Magnetic moments of DyFe5GaAl6 (Imm2)

The starting structure is that of DyFe5Al7 (Imm2), with the Al on one of its sites replaced by Ga.

VASP relaxed the atoms and the lattice in PBE, with PBE PAW potentials (Al, Fe_pv, Ga_d, Dy_3), a 520 eV cutoff, Gaussian smearing of 0.1 eV and 6×6×6 k-points along the computed cell's own vectors. The spins are collinear and spin–orbit coupling is left out, so no moment has an orbital part. An atom's moment is the part within a sphere round it, so the atoms' moments needn't add up to the cell's. In a test, such moments on V to Ni lay typically 0.2 to 0.4 μB from measured ordered moments. In a test, a search of spin orders like the one below ended with antiparallel spins for three in four known antiferromagnets, and with parallel ones for seven in eight ferromagnets.

Computing times, on virtual CPUs of a shared server
Method | k-points | Work | Runs | Total CPU time
PBE (VASP) | 6×6×6 | 1 cell of 13 atoms, relaxed | 6 | 6.4 h
A total includes any relaxation, mostly from another method's geometry, and further runs for band edges, spin states, other properties or references, whose cells and meshes can differ.

The 4f electrons of Dy are frozen in the core, as in Dy³⁺, so no computed moment includes theirs. By Hund's rules the free ion has 10 μB, from spin and orbit together, and a crystal's field can lower that. The PBE formation energy is against the pure elements, each relaxed by the same method, and has no fitted corrections. In a test on known compounds, such values lay typically 0.05 eV per atom from measured enthalpies, and over 0.18 in one case of ten. It doesn't show whether the crystal is stable against other compounds.

Net spin moment of the 13-atom cell, without the 4f electrons of Dy: PBE gives 8.46 μB
Formation energy: PBE gives −0.387 eV/atom
Volume: PBE gives 14.43 Å³ per atom

In PBE the state given has parallel spins, and no gap or one of under 0.1 eV. Its spins started with sizes of 3 μB on Fe. The crystal was first relaxed from a start with parallel spins, and two other patterns of signs were then tried at that geometry. The first state is the one given. The nearest other had antiparallel spins that cancel, and lay 6 meV per atom of Fe above it. So small a difference leaves the true order open. The relaxation kept the symmetry of the atoms and their starting spins. Any distortions of under 0.02 Å were then averaged out.

The crystal is orthorhombic (Imm2). Its 13-atom cell in POSCAR format:
DyFe5GaAl6
1.0
-2.5105 4.3325 4.3112
2.5105 -4.3325 4.3112
2.5105 4.3325 -4.3112
Al Fe Ga Dy
6 5 1 1
Direct
0.8426 0.3426 0.5
0.8314 0.99 0.8414
0.1487 0.99 0.1586
0.2711 0.2711 0
0.2955 0.504 0.7915
0.7124 0.504 0.2085
0.9973 0.0018 0.5026
0.9973 0.4947 0.9955
0.4992 0.0018 0.0045
0.4992 0.4947 0.4974
0.736 0.736 0
0.1628 0.6628 0.5
0.5058 0.0058 0.5

Spin moments in μB, without the 4f electrons of Dy, in the same order of atoms:
PBE: −0.02 −0.02 −0.02 −0.02 −0.03 −0.03 1.72 1.72 1.72 1.72 2.21 −0.03 −0.17